Relaxed structures from a DFT study of interstitial F in Ge (Fd-3m)

They can include metastable forms and reference structures, such as a clean host or a free molecule. Learned potentials proposed many of the starting structures, and made any amorphous part.

A periodic cell (FGe54, charge -1), relaxed in r2SCAN:
55
Lattice="8.5147 -8.5147 0 8.5147 0 8.5147 0 -8.5147 8.5147" pbc="T T T"
Ge 7.809 -6.388 2.118
Ge 4.964 -3.547 2.117
Ge 2.152 -0.687 2.151
Ge 9.222 -10.646 3.526
Ge 6.389 -7.807 3.552
Ge 3.546 -4.967 3.552
Ge 7.813 -9.23 4.96
Ge 4.967 -6.388 4.965
Ge 10.629 -6.384 4.962
Ge 2.122 -3.543 4.959
Ge 7.815 -3.543 4.965
Ge 4.971 -0.734 4.959
Ge 9.231 -13.487 6.387
Ge 6.382 -10.637 6.384
Ge 12.066 -10.649 6.385
Ge 3.543 -7.81 6.391
Ge 9.221 -7.8 6.384
Ge 6.389 -4.963 6.392
Ge 7.801 -12.067 7.797
Ge 4.961 -9.235 7.803
Ge 10.647 -9.221 7.797
Ge 2.118 -6.393 7.804
Ge 7.815 -6.382 7.803
Ge 13.478 -6.383 7.804
Ge 10.65 -3.555 7.798
Ge 4.97 -3.539 7.804
Ge 7.789 -0.697 7.791
Ge 9.226 -16.343 9.236
Ge 6.38 -13.489 9.23
Ge 12.064 -13.484 9.207
Ge 3.526 -10.64 9.238
Ge 9.226 -10.644 9.225
Ge 14.923 -10.648 9.236
Ge 6.386 -7.806 9.206
Ge 12.071 -7.797 9.229
Ge 9.219 -4.945 9.238
Ge 10.648 -12.068 10.641
Ge 7.801 -9.223 10.639
Ge 13.485 -9.226 10.631
Ge 4.966 -6.39 10.596
Ge 10.641 -6.384 10.631
Ge 7.774 -3.577 10.669
Ge 12.093 -16.292 12.086
Ge 9.216 -13.486 12.071
Ge 14.866 -13.518 12.092
Ge 6.386 -10.659 12.068
Ge 12.065 -10.63 12.068
Ge 9.237 -7.804 12.066
F 13.476 -14.893 13.469
Ge 13.478 -12.041 13.475
Ge 10.634 -9.233 13.478
Ge 7.829 -6.39 13.476
Ge 14.887 -16.306 14.888
Ge 12.068 -13.484 14.896
Ge 9.222 -10.641 14.93

A periodic cell (FGe54, charge +1), relaxed in r2SCAN:
55
Lattice="8.5147 -8.5147 0 8.5147 0 8.5147 0 -8.5147 8.5147" pbc="T T T"
F 8.841 -7.382 1.953
Ge 5.055 -3.635 2.128
Ge 2.309 -0.892 2.067
Ge 7.492 -6.069 2.443
Ge 9.228 -10.636 3.492
Ge 3.541 -4.976 3.537
Ge 6.266 -7.805 3.619
Ge 7.822 -9.196 4.906
Ge 10.614 -6.405 4.906
Ge 2.131 -3.53 4.923
Ge 4.946 -0.709 4.92
Ge 4.908 -6.37 5.015
Ge 7.789 -3.478 5.025
Ge 9.228 -13.48 6.334
Ge 6.416 -10.635 6.325
Ge 12.059 -10.639 6.365
Ge 3.552 -7.827 6.388
Ge 9.22 -7.801 6.364
Ge 6.383 -4.963 6.395
Ge 7.845 -12.039 7.743
Ge 13.46 -6.427 7.745
Ge 2.168 -6.343 7.744
Ge 5.005 -9.245 7.77
Ge 10.64 -9.222 7.768
Ge 7.809 -6.389 7.784
Ge 10.668 -3.592 7.771
Ge 4.956 -3.54 7.785
Ge 7.757 -0.746 7.752
Ge 1.074 -8.169 8.885
Ge 6.413 -13.506 9.097
Ge 12.069 -13.479 9.228
Ge 3.693 -10.788 9.169
Ge 14.894 -10.653 9.23
Ge 9.229 -10.635 9.206
Ge 6.397 -7.814 9.206
Ge 12.054 -7.809 9.206
Ge 9.231 -4.976 9.208
Ge 10.636 -12.051 10.619
Ge 7.811 -9.227 10.62
Ge 13.466 -9.219 10.62
Ge 4.98 -6.393 10.609
Ge 10.645 -6.392 10.62
Ge 7.811 -3.56 10.613
Ge 12.054 -16.323 12
Ge 14.903 -13.485 12.039
Ge 9.231 -7.812 12.046
Ge 9.223 -13.355 12.144
Ge 6.395 -10.635 12.052
Ge 12.065 -10.649 12.057
Ge 7.809 -6.391 13.44
Ge 13.489 -12.071 13.454
Ge 10.647 -9.226 13.462
Ge 14.898 -16.324 14.847
Ge 12.057 -13.515 14.839
Ge 9.255 -10.642 14.913

A periodic cell (FGe54, charge +1), relaxed in r2SCAN:
55
Lattice="8.5147 -8.5147 0 8.5147 0 8.5147 0 -8.5147 8.5147" pbc="T T T"
Ge 4.873 -3.439 2.153
Ge 2.147 -0.717 2.192
Ge 7.455 -6.012 2.465
Ge 3.533 -4.96 3.546
Ge 9.209 -10.667 3.561
Ge 6.37 -7.867 3.557
Ge 5.002 -6.367 4.916
Ge 7.821 -9.237 4.978
Ge 10.636 -6.384 4.988
Ge 2.122 -3.557 4.979
Ge 7.78 -3.497 4.994
Ge 4.96 -0.681 4.993
Ge 3.654 -7.835 6.28
Ge 9.232 -13.515 6.396
Ge 6.406 -10.675 6.392
Ge 12.057 -10.641 6.392
Ge 9.222 -7.807 6.399
Ge 6.388 -4.967 6.39
Ge 2.289 -6.4 7.656
Ge 7.784 -0.781 7.748
Ge 7.823 -12.086 7.822
Ge 5 -9.23 7.78
Ge 10.639 -9.229 7.804
Ge 7.805 -6.386 7.8
Ge 13.479 -6.386 7.826
Ge 4.958 -3.554 7.793
Ge 10.641 -3.554 7.802
Ge 1.066 -8.119 8.864
Ge 12.067 -13.505 9.223
Ge 6.241 -13.34 9.24
Ge 14.903 -10.665 9.23
Ge 3.515 -10.593 9.199
Ge 9.22 -10.643 9.232
Ge 6.391 -7.807 9.223
Ge 12.052 -7.806 9.228
Ge 9.224 -4.97 9.226
F 8.559 -15.148 9.556
Ge 10.635 -12.074 10.622
Ge 7.803 -9.222 10.638
Ge 13.466 -9.241 10.615
Ge 4.979 -6.388 10.633
Ge 10.639 -6.386 10.637
Ge 7.805 -3.561 10.638
Ge 12.077 -16.281 12.084
Ge 14.906 -13.49 12.071
Ge 12.067 -10.668 12.059
Ge 6.37 -10.601 12.08
Ge 9.228 -7.81 12.061
Ge 9.245 -13.398 12.156
Ge 13.488 -12.075 13.478
Ge 10.654 -9.235 13.452
Ge 7.814 -6.395 13.473
Ge 14.915 -16.297 14.921
Ge 12.072 -13.482 14.914
Ge 9.244 -10.662 14.878

A periodic cell (FGe54, charge -1), relaxed in r2SCAN:
55
Lattice="8.5147 -8.5147 0 8.5147 0 8.5147 0 -8.5147 8.5147" pbc="T T T"
Ge 7.802 -6.411 2.098
Ge 4.951 -3.567 2.109
Ge 2.107 -0.719 2.098
Ge 9.213 -10.664 3.521
Ge 6.369 -7.819 3.52
Ge 3.528 -4.99 3.536
Ge 7.788 -9.244 4.936
Ge 4.947 -6.422 4.941
Ge 10.634 -6.4 4.941
Ge 2.096 -3.571 4.942
Ge 7.804 -3.555 4.945
Ge 4.961 -0.715 4.944
Ge 12.044 -10.658 6.337
Ge 6.375 -4.989 6.335
Ge 9.231 -13.523 6.398
Ge 6.364 -10.669 6.363
Ge 3.512 -7.803 6.398
Ge 9.212 -7.823 6.368
Ge 4.957 -3.562 7.71
Ge 7.792 -12.083 7.77
Ge 4.95 -9.243 7.77
Ge 10.635 -9.246 7.782
Ge 7.789 -6.398 7.778
Ge 13.475 -6.4 7.77
Ge 2.18 -6.341 7.847
Ge 10.63 -3.559 7.767
Ge 7.78 -0.735 7.803
Ge 9.226 -16.323 9.174
Ge 6.376 -13.498 9.211
Ge 3.533 -10.659 9.209
Ge 9.196 -10.66 9.21
Ge 14.858 -10.685 9.204
Ge 6.372 -7.836 9.206
Ge 12.053 -7.805 9.205
Ge 9.221 -4.976 9.204
Ge 12.139 -13.404 9.292
F 13.447 -12.089 10.511
Ge 10.594 -12.062 10.635
Ge 7.801 -9.231 10.622
Ge 13.47 -9.222 10.604
Ge 4.969 -6.434 10.63
Ge 10.621 -6.405 10.615
Ge 7.806 -3.559 10.605
Ge 12.05 -16.346 12.045
Ge 9.203 -13.497 12.046
Ge 14.9 -13.496 12.039
Ge 6.378 -10.655 12.046
Ge 12.056 -10.65 12.035
Ge 9.216 -7.818 12.069
Ge 13.472 -12.076 13.441
Ge 10.651 -9.233 13.46
Ge 7.8 -6.386 13.461
Ge 14.913 -16.334 14.888
Ge 12.062 -13.485 14.878
Ge 9.213 -10.63 14.887

A periodic cell (FGe128, charge -1), relaxed in r2SCAN:
129
Lattice="11.353 -11.353 0 11.353 0 11.353 0 -11.353 11.353" pbc="T T T"
Ge 10.647 -9.224 2.124
Ge 7.805 -6.382 2.125
Ge 4.97 -3.546 2.129
Ge 2.13 -0.707 2.129
Ge 12.062 -13.481 3.546
Ge 9.225 -10.643 3.543
Ge 6.385 -7.803 3.543
Ge 3.547 -4.966 3.546
Ge 10.643 -12.061 4.967
Ge 7.806 -9.223 4.964
Ge 13.484 -9.225 4.96
Ge 4.968 -6.387 4.967
Ge 10.645 -6.385 4.966
Ge 2.129 -3.548 4.969
Ge 7.805 -3.545 4.96
Ge 4.981 -0.696 4.982
Ge 12.058 -16.322 6.372
Ge 9.224 -13.484 6.383
Ge 14.903 -13.478 6.373
Ge 6.386 -10.642 6.385
Ge 12.066 -10.643 6.383
Ge 3.544 -7.804 6.383
Ge 9.224 -7.804 6.385
Ge 6.385 -4.963 6.383
Ge 10.649 -14.902 7.803
Ge 7.805 -12.065 7.804
Ge 13.484 -12.067 7.804
Ge 4.965 -9.224 7.804
Ge 10.647 -9.224 7.805
Ge 16.302 -9.222 7.806
Ge 2.128 -6.38 7.802
Ge 7.806 -6.383 7.804
Ge 13.486 -6.382 7.804
Ge 4.962 -3.546 7.803
Ge 10.647 -3.544 7.803
Ge 7.807 -0.728 7.806
Ge 12.072 -19.158 9.219
Ge 9.223 -16.31 9.219
Ge 14.901 -16.319 9.22
Ge 6.384 -13.484 9.223
Ge 12.062 -13.48 9.22
Ge 17.741 -13.49 9.219
Ge 3.544 -10.644 9.222
Ge 9.222 -10.641 9.222
Ge 14.892 -10.64 9.219
Ge 6.387 -7.806 9.222
Ge 12.066 -7.802 9.222
Ge 9.226 -4.963 9.222
Ge 10.64 -17.743 10.639
Ge 7.805 -14.903 10.645
Ge 13.482 -14.9 10.643
Ge 4.968 -12.062 10.641
Ge 10.643 -12.062 10.643
Ge 16.324 -12.058 10.638
Ge 2.126 -9.224 10.645
Ge 7.805 -9.224 10.647
Ge 13.484 -9.223 10.646
Ge 4.968 -6.386 10.643
Ge 10.643 -6.386 10.642
Ge 16.329 -6.395 10.636
Ge 7.806 -3.546 10.646
Ge 13.481 -3.547 10.639
Ge 10.634 -0.7 10.636
Ge 19.158 -9.224 10.655
Ge 12.061 -22.006 12.059
Ge 9.22 -19.161 12.067
Ge 14.901 -19.162 12.059
Ge 6.375 -16.319 12.059
Ge 12.059 -16.321 12.058
Ge 17.743 -16.318 12.059
Ge 3.547 -13.481 12.061
Ge 9.219 -13.481 12.059
Ge 14.904 -13.477 12.058
Ge 20.588 -13.48 12.06
Ge 6.384 -10.644 12.064
Ge 12.063 -10.639 12.059
Ge 17.742 -10.638 12.067
Ge 9.225 -7.803 12.064
Ge 14.901 -7.793 12.06
Ge 12.063 -4.966 12.061
Ge 13.482 -17.74 13.48
Ge 10.643 -14.9 13.48
Ge 16.321 -14.901 13.48
Ge 7.806 -12.067 13.482
Ge 13.482 -12.061 13.48
Ge 19.159 -12.065 13.477
Ge 4.963 -9.224 13.482
Ge 10.649 -9.224 13.482
Ge 16.316 -9.223 13.478
Ge 7.806 -6.38 13.482
Ge 13.48 -6.388 13.483
Ge 10.641 -3.549 13.482
Ge 14.905 -22.007 14.902
Ge 12.061 -19.161 14.898
Ge 17.74 -19.157 14.889
Ge 9.22 -16.319 14.898
Ge 14.902 -16.321 14.9
Ge 20.589 -16.324 14.903
Ge 6.374 -13.476 14.902
Ge 12.06 -13.479 14.901
Ge 17.742 -13.479 14.897
Ge 9.223 -10.641 14.888
Ge 14.902 -10.64 14.898
Ge 12.057 -7.792 14.903
Ge 16.323 -17.741 16.323
Ge 13.482 -14.9 16.32
Ge 19.159 -14.902 16.313
Ge 10.641 -12.059 16.322
Ge 16.32 -12.063 16.319
Ge 7.805 -9.224 16.292
Ge 13.48 -9.224 16.312
Ge 10.628 -6.402 16.336
Ge 14.892 -19.161 17.738
Ge 12.062 -16.319 17.742
Ge 17.742 -16.31 17.738
Ge 9.22 -13.488 17.738
Ge 14.9 -13.48 17.742
Ge 12.071 -10.638 17.738
Ge 17.761 -21.972 17.757
Ge 20.551 -19.183 17.761
F 19.159 -20.571 19.135
Ge 19.156 -17.718 19.159
Ge 16.316 -14.904 19.157
Ge 13.478 -12.066 19.157
Ge 10.665 -9.225 19.159
Ge 20.567 -21.984 20.562
Ge 17.749 -19.167 20.563
Ge 14.903 -16.321 20.587
Ge 12.058 -13.477 20.586

A periodic cell (FGe128, charge +1), relaxed in r2SCAN:
129
Lattice="11.353 -11.353 0 11.353 0 11.353 0 -11.353 11.353" pbc="T T T"
F 11.633 -10.166 1.923
Ge 7.812 -6.393 2.145
Ge 5.042 -3.624 2.15
Ge 2.3 -0.883 2.103
Ge 10.308 -8.886 2.501
Ge 12.071 -13.485 3.521
Ge 3.549 -4.978 3.548
Ge 6.371 -7.805 3.553
Ge 9.098 -10.643 3.667
Ge 10.659 -12.053 4.957
Ge 13.469 -9.239 4.957
Ge 4.963 -6.385 4.978
Ge 2.132 -3.547 4.961
Ge 7.803 -3.543 4.978
Ge 4.965 -0.714 4.962
Ge 7.723 -9.2 5.056
Ge 10.617 -6.297 5.062
Ge 12.066 -16.322 6.377
Ge 9.236 -13.486 6.371
Ge 14.901 -13.483 6.382
Ge 6.353 -10.665 6.428
Ge 12.06 -10.641 6.392
Ge 3.547 -7.813 6.388
Ge 9.213 -7.794 6.417
Ge 6.385 -4.966 6.39
Ge 10.653 -14.903 7.798
Ge 7.823 -12.071 7.803
Ge 13.485 -12.066 7.803
Ge 4.969 -9.22 7.814
Ge 10.642 -9.224 7.813
Ge 16.321 -9.234 7.799
Ge 2.135 -6.384 7.8
Ge 7.795 -6.376 7.827
Ge 13.49 -6.403 7.803
Ge 4.968 -3.548 7.807
Ge 10.639 -3.547 7.818
Ge 7.802 -0.716 7.799
Ge 12.059 -19.161 9.204
Ge 9.229 -16.323 9.211
Ge 14.901 -16.32 9.223
Ge 6.41 -13.499 9.21
Ge 12.061 -13.479 9.22
Ge 17.739 -13.481 9.224
Ge 3.582 -10.67 9.198
Ge 9.228 -10.648 9.226
Ge 14.898 -10.642 9.22
Ge 6.381 -7.804 9.238
Ge 12.066 -7.81 9.226
Ge 9.224 -4.962 9.238
Ge 10.667 -17.728 10.632
Ge 7.822 -14.911 10.645
Ge 13.485 -14.896 10.636
Ge 5.001 -12.085 10.633
Ge 10.647 -12.065 10.646
Ge 16.314 -12.066 10.637
Ge 2.193 -9.198 10.583
Ge 7.81 -9.227 10.642
Ge 13.484 -9.229 10.646
Ge 19.145 -9.247 10.631
Ge 10.646 -6.392 10.642
Ge 16.329 -6.402 10.645
Ge 13.502 -3.583 10.634
Ge 10.612 -0.768 10.59
Ge 4.961 -6.382 10.652
Ge 7.8 -3.544 10.652
Ge 1.076 -11.009 11.748
Ge 9.199 -19.134 12.005
Ge 3.68 -13.615 12.029
Ge 14.907 -19.161 12.085
Ge 6.422 -16.356 12.051
Ge 12.066 -16.308 12.06
Ge 17.738 -16.32 12.07
Ge 9.228 -13.484 12.062
Ge 14.9 -13.482 12.06
Ge 20.579 -13.49 12.085
Ge 6.397 -10.651 12.056
Ge 12.065 -10.646 12.062
Ge 17.727 -10.648 12.06
Ge 9.23 -7.811 12.059
Ge 14.902 -7.809 12.062
Ge 12.069 -4.979 12.056
Ge 13.47 -17.73 13.483
Ge 10.646 -14.898 13.483
Ge 16.317 -14.9 13.482
Ge 7.811 -12.067 13.482
Ge 13.484 -12.066 13.48
Ge 19.148 -12.054 13.482
Ge 4.983 -9.235 13.48
Ge 10.648 -9.229 13.481
Ge 16.317 -9.229 13.483
Ge 7.811 -6.393 13.476
Ge 13.485 -6.393 13.482
Ge 10.653 -3.566 13.48
Ge 14.902 -22.005 14.875
Ge 17.745 -19.159 14.897
Ge 9.223 -16.303 14.907
Ge 14.904 -16.323 14.903
Ge 20.577 -16.328 14.898
Ge 6.395 -13.484 14.901
Ge 12.065 -13.481 14.899
Ge 17.74 -13.487 14.903
Ge 9.23 -10.647 14.897
Ge 14.9 -10.648 14.899
Ge 12.066 -7.811 14.898
Ge 12.059 -19.025 15.027
Ge 16.324 -17.746 16.316
Ge 13.484 -14.901 16.318
Ge 19.164 -14.907 16.316
Ge 10.647 -12.066 16.319
Ge 16.32 -12.065 16.319
Ge 7.808 -9.232 16.313
Ge 13.485 -9.229 16.319
Ge 10.651 -6.39 16.313
Ge 17.739 -21.999 17.73
Ge 14.903 -19.17 17.725
Ge 20.578 -19.16 17.725
Ge 17.744 -16.327 17.734
Ge 9.232 -13.482 17.741
Ge 14.912 -13.494 17.732
Ge 12.067 -10.649 17.734
Ge 12.084 -16.282 17.785
Ge 13.49 -12.073 19.144
Ge 10.645 -9.227 19.142
Ge 19.166 -17.747 19.152
Ge 16.33 -14.911 19.155
Ge 20.578 -21.993 20.557
Ge 17.74 -19.162 20.565
Ge 14.918 -16.343 20.564
Ge 12.086 -13.511 20.558

A periodic cell (FGe128, charge +1), relaxed in r2SCAN:
129
Lattice="11.353 -11.353 0 11.353 0 11.353 0 -11.353 11.353" pbc="T T T"
Ge 4.951 -3.515 2.132
Ge 7.698 -6.269 2.156
Ge 2.173 -0.739 2.176
Ge 10.291 -8.845 2.461
Ge 3.542 -4.953 3.543
Ge 12.049 -13.494 3.552
Ge 9.185 -10.686 3.584
Ge 6.364 -7.79 3.555
Ge 10.661 -12.062 4.98
Ge 7.796 -9.203 4.97
Ge 13.474 -9.22 4.982
Ge 4.954 -6.368 4.968
Ge 10.621 -6.309 5.026
Ge 2.129 -3.545 4.971
Ge 7.794 -3.518 4.976
Ge 4.963 -0.693 4.974
Ge 12.061 -16.319 6.39
Ge 9.227 -13.485 6.388
Ge 14.9 -13.475 6.388
Ge 6.405 -10.643 6.361
Ge 12.064 -10.638 6.403
Ge 3.543 -7.794 6.382
Ge 9.22 -7.793 6.399
Ge 6.383 -4.957 6.387
Ge 5.025 -9.197 7.738
Ge 10.648 -14.9 7.806
Ge 7.815 -12.053 7.791
Ge 13.485 -12.062 7.808
Ge 10.643 -9.215 7.806
Ge 16.32 -9.216 7.808
Ge 2.125 -6.383 7.812
Ge 7.801 -6.37 7.807
Ge 13.479 -6.38 7.801
Ge 4.966 -3.541 7.802
Ge 10.634 -3.546 7.785
Ge 7.803 -0.692 7.815
Ge 3.666 -10.664 9.108
Ge 12.065 -19.178 9.227
Ge 9.236 -16.329 9.228
Ge 14.901 -16.316 9.225
Ge 6.405 -13.485 9.209
Ge 12.061 -13.478 9.228
Ge 17.739 -13.476 9.225
Ge 9.225 -10.638 9.223
Ge 14.902 -10.638 9.226
Ge 6.391 -7.799 9.223
Ge 12.064 -7.799 9.226
Ge 9.23 -4.958 9.225
Ge 2.29 -9.232 10.491
Ge 7.817 -14.895 10.632
Ge 13.486 -14.894 10.637
Ge 4.999 -12.062 10.622
Ge 10.644 -12.056 10.638
Ge 16.316 -12.063 10.637
Ge 7.81 -9.217 10.637
Ge 13.483 -9.22 10.639
Ge 4.965 -6.383 10.636
Ge 10.645 -6.381 10.639
Ge 16.318 -6.381 10.64
Ge 13.487 -3.559 10.633
Ge 7.803 -3.545 10.635
Ge 10.628 -0.792 10.562
Ge 10.655 -17.744 10.66
Ge 19.153 -9.22 10.659
Ge 1.07 -10.962 11.693
Ge 6.333 -16.253 12.042
Ge 3.559 -13.479 12.04
Ge 14.909 -19.171 12.062
Ge 9.075 -19.008 12.074
Ge 12.06 -16.302 12.064
Ge 17.742 -16.321 12.06
Ge 9.224 -13.474 12.061
Ge 14.9 -13.478 12.066
Ge 20.581 -13.493 12.069
Ge 6.396 -10.64 12.059
Ge 12.064 -10.639 12.062
Ge 17.723 -10.637 12.061
Ge 9.226 -7.8 12.063
Ge 14.899 -7.799 12.062
Ge 12.064 -4.966 12.062
F 11.392 -20.847 12.397
Ge 13.472 -17.735 13.461
Ge 10.642 -14.886 13.48
Ge 16.322 -14.901 13.471
Ge 7.807 -12.058 13.478
Ge 13.483 -12.056 13.478
Ge 19.144 -12.063 13.456
Ge 4.986 -9.216 13.474
Ge 10.646 -9.219 13.476
Ge 16.314 -9.216 13.479
Ge 7.807 -6.383 13.477
Ge 13.484 -6.38 13.476
Ge 10.642 -3.558 13.478
Ge 14.915 -21.96 14.909
Ge 17.748 -19.153 14.907
Ge 9.21 -16.278 14.913
Ge 14.906 -16.328 14.893
Ge 20.576 -16.323 14.906
Ge 6.379 -13.46 14.905
Ge 12.066 -13.475 14.902
Ge 17.744 -13.488 14.898
Ge 9.228 -10.64 14.899
Ge 14.902 -10.639 14.902
Ge 12.064 -7.799 14.899
Ge 12.075 -19.055 15.002
Ge 16.324 -17.738 16.316
Ge 13.489 -14.9 16.303
Ge 19.162 -14.9 16.316
Ge 10.645 -12.057 16.315
Ge 16.329 -12.06 16.305
Ge 7.81 -9.224 16.317
Ge 13.484 -9.217 16.312
Ge 10.648 -6.385 16.318
Ge 17.74 -21.983 17.747
Ge 20.575 -19.152 17.738
Ge 14.905 -19.149 17.743
Ge 17.743 -16.319 17.739
Ge 9.22 -13.46 17.746
Ge 14.913 -13.488 17.722
Ge 12.069 -10.641 17.731
Ge 12.076 -16.285 17.757
Ge 16.326 -14.899 19.149
Ge 13.498 -12.066 19.126
Ge 10.65 -9.22 19.141
Ge 19.161 -17.736 19.158
Ge 12.087 -13.526 20.524
Ge 20.59 -21.972 20.58
Ge 17.744 -19.153 20.581
Ge 14.908 -16.322 20.568

A periodic cell (FGe54, charge +1), relaxed in HSE06:
55
Lattice="8.5147 -8.5147 0 8.5147 0 8.5147 0 -8.5147 8.5147" pbc="T T T"
F 8.831 -7.369 1.934
Ge 5.052 -3.631 2.136
Ge 2.304 -0.888 2.07
Ge 7.492 -6.068 2.445
Ge 9.225 -10.638 3.493
Ge 3.538 -4.977 3.541
Ge 6.266 -7.809 3.623
Ge 7.825 -9.198 4.914
Ge 10.614 -6.408 4.911
Ge 2.128 -3.53 4.924
Ge 4.947 -0.707 4.922
Ge 4.906 -6.371 5.017
Ge 7.788 -3.478 5.027
Ge 9.224 -13.482 6.333
Ge 6.415 -10.641 6.326
Ge 12.061 -10.641 6.359
Ge 3.553 -7.835 6.391
Ge 9.218 -7.799 6.37
Ge 6.377 -4.959 6.398
Ge 7.849 -12.035 7.747
Ge 13.457 -6.431 7.748
Ge 2.176 -6.338 7.739
Ge 7.751 -0.753 7.749
Ge 5.009 -9.248 7.77
Ge 10.643 -9.225 7.76
Ge 7.805 -6.385 7.781
Ge 10.67 -3.593 7.77
Ge 4.951 -3.536 7.788
Ge 1.071 -8.166 8.883
Ge 6.405 -13.497 9.097
Ge 12.074 -13.481 9.236
Ge 3.69 -10.786 9.169
Ge 14.895 -10.659 9.24
Ge 9.232 -10.627 9.205
Ge 6.401 -7.816 9.202
Ge 12.045 -7.811 9.205
Ge 9.236 -4.981 9.203
Ge 10.636 -12.046 10.615
Ge 7.81 -9.227 10.618
Ge 13.462 -9.216 10.616
Ge 4.987 -6.399 10.609
Ge 10.645 -6.391 10.62
Ge 7.819 -3.569 10.611
Ge 12.055 -16.322 12.003
Ge 14.904 -13.487 12.037
Ge 9.232 -7.814 12.041
Ge 9.227 -13.355 12.147
Ge 6.397 -10.631 12.056
Ge 12.067 -10.649 12.057
Ge 13.491 -12.074 13.45
Ge 7.811 -6.393 13.434
Ge 10.646 -9.225 13.457
Ge 14.9 -16.32 14.847
Ge 12.06 -13.515 14.84
Ge 9.26 -10.641 14.914

A periodic cell (FGe54, charge -1), relaxed in HSE06:
55
Lattice="8.5147 -8.5147 0 8.5147 0 8.5147 0 -8.5147 8.5147" pbc="T T T"
Ge 7.809 -6.388 2.118
Ge 4.964 -3.547 2.117
Ge 2.152 -0.687 2.151
Ge 9.222 -10.646 3.526
Ge 6.389 -7.807 3.552
Ge 3.546 -4.967 3.552
Ge 7.813 -9.23 4.96
Ge 4.967 -6.388 4.965
Ge 10.629 -6.384 4.962
Ge 2.122 -3.543 4.959
Ge 7.815 -3.543 4.965
Ge 4.971 -0.734 4.959
Ge 9.231 -13.487 6.387
Ge 6.382 -10.637 6.384
Ge 12.066 -10.649 6.385
Ge 3.543 -7.81 6.391
Ge 9.221 -7.8 6.384
Ge 6.389 -4.963 6.392
Ge 7.801 -12.067 7.797
Ge 4.961 -9.235 7.803
Ge 10.647 -9.221 7.797
Ge 2.118 -6.393 7.804
Ge 7.815 -6.382 7.803
Ge 13.478 -6.383 7.804
Ge 10.65 -3.555 7.798
Ge 4.97 -3.539 7.804
Ge 7.789 -0.697 7.791
Ge 9.226 -16.343 9.236
Ge 6.38 -13.489 9.23
Ge 12.064 -13.484 9.207
Ge 3.526 -10.64 9.238
Ge 9.226 -10.644 9.225
Ge 14.923 -10.648 9.236
Ge 6.386 -7.806 9.206
Ge 12.071 -7.797 9.229
Ge 9.219 -4.945 9.238
Ge 10.648 -12.068 10.641
Ge 7.801 -9.223 10.639
Ge 13.485 -9.226 10.631
Ge 4.966 -6.39 10.596
Ge 10.641 -6.384 10.631
Ge 7.774 -3.577 10.669
Ge 12.093 -16.292 12.086
Ge 9.216 -13.486 12.071
Ge 14.866 -13.518 12.092
Ge 6.386 -10.659 12.068
Ge 12.065 -10.63 12.068
Ge 9.237 -7.804 12.066
F 13.476 -14.893 13.469
Ge 13.478 -12.041 13.475
Ge 10.634 -9.233 13.478
Ge 7.829 -6.39 13.476
Ge 14.887 -16.306 14.888
Ge 12.068 -13.484 14.896
Ge 9.222 -10.641 14.93

A periodic cell (FGe54, charge +1), relaxed in DD-RSH-CAM:
55
Lattice="8.5147 -8.5147 0 8.5147 0 8.5147 0 -8.5147 8.5147" pbc="T T T"
F 8.815 -7.348 1.899
Ge 5.07 -3.649 2.14
Ge 2.305 -0.888 2.07
Ge 7.51 -6.085 2.439
Ge 9.225 -10.634 3.493
Ge 3.538 -4.98 3.541
Ge 6.262 -7.81 3.623
Ge 7.821 -9.197 4.908
Ge 10.612 -6.405 4.906
Ge 2.13 -3.527 4.919
Ge 4.943 -0.707 4.917
Ge 4.901 -6.372 5.023
Ge 7.789 -3.471 5.035
Ge 9.225 -13.478 6.331
Ge 6.413 -10.639 6.324
Ge 12.06 -10.639 6.36
Ge 3.542 -7.836 6.403
Ge 9.215 -7.798 6.366
Ge 6.378 -4.96 6.396
Ge 7.85 -12.031 7.742
Ge 13.452 -6.43 7.745
Ge 2.169 -6.328 7.746
Ge 5.003 -9.251 7.772
Ge 10.641 -9.22 7.758
Ge 7.806 -6.385 7.782
Ge 10.673 -3.587 7.771
Ge 4.951 -3.537 7.785
Ge 7.739 -0.744 7.758
Ge 1.058 -8.152 8.9
Ge 6.42 -13.512 9.087
Ge 12.077 -13.479 9.237
Ge 3.701 -10.797 9.177
Ge 14.891 -10.664 9.241
Ge 9.238 -10.631 9.204
Ge 6.401 -7.82 9.201
Ge 12.05 -7.817 9.205
Ge 9.239 -4.98 9.201
Ge 10.642 -12.046 10.618
Ge 7.815 -9.23 10.615
Ge 13.463 -9.222 10.619
Ge 4.987 -6.402 10.608
Ge 10.648 -6.394 10.616
Ge 7.82 -3.569 10.611
Ge 12.05 -16.321 12.003
Ge 14.908 -13.492 12.036
Ge 9.233 -7.814 12.041
Ge 9.228 -13.349 12.147
Ge 6.399 -10.632 12.056
Ge 12.068 -10.65 12.065
Ge 13.495 -12.078 13.449
Ge 7.813 -6.395 13.438
Ge 10.645 -9.223 13.46
Ge 14.894 -16.321 14.846
Ge 12.057 -13.514 14.837
Ge 9.26 -10.629 14.928
